Hexagonal RuMo3N4 from first principles

This crystal was built from WMo3N4 (P-6m2; itself made from MoN by substitution) by replacing W by Ru.

How was it computed?
Structure relaxed by PBEsol in a DFT program. Relaxed separately: the machine-learned potential MACE-MPA-0 and r2SCAN.

Computing times, on virtual CPUs of a shared Intel Xeon (Granite Rapids) server
Method | k-points | One run
PBEsol | 16×16×4 | 91 s on 1 CPU
r2SCAN | 16×16×4 | 78 s on 1 CPU
MACE-MPA-0 | n/a | under 1 s on 1 CPU
One run is the wall time to compute the 8-atom cell from scratch, at fixed geometry with those k-points, plus any analysis of its bands, orbitals and charges, which differs between methods.

A machine-learned potential finds that this structure, once disturbed, distorts and gains at least 87 meV per atom. The density of states is a broadened average over interpolated bands, and can be 20% or more from the value at the Fermi level itself.

What does the calculation predict?
Property | PBEsol | MACE-MPA-0 | r2SCAN
Formation energy (eV/atom) | −0.246 | −0.154 | −0.143
Volume per atom (Å³) | 9.87 | 9.88 | 10.08
Bulk modulus (GPa) | n/a | 352 | n/a
Density of states at E_F (states/eV per atom) | 0.53 | n/a | 0.52
Highest phonon at Γ (cm⁻¹) | 604 | 588 | 603

It has no band gap in PBEsol, and the states at the Fermi level are mainly Mo d and Ru d.

What is known of its stability?
At 0 K, PBEsol finds it unstable, with imaginary vibration at the zone centre (down to 194i cm⁻¹).

Where are the atoms?
The crystal is hexagonal (P-6m2). Its primitive cell in POSCAR format:
RuMo3N4
1.0
2.8384 0 0
-1.4192 2.4582 0
0 0 11.3222
N Mo Ru
4 3 1
Direct
0.3333 0.6667 0.1354
0.6667 0.3333 0.3827
0.6667 0.3333 0.6173
0.3333 0.6667 0.8646
0 0 0.5
0 0 0.2466
0 0 0.7534
0 0 0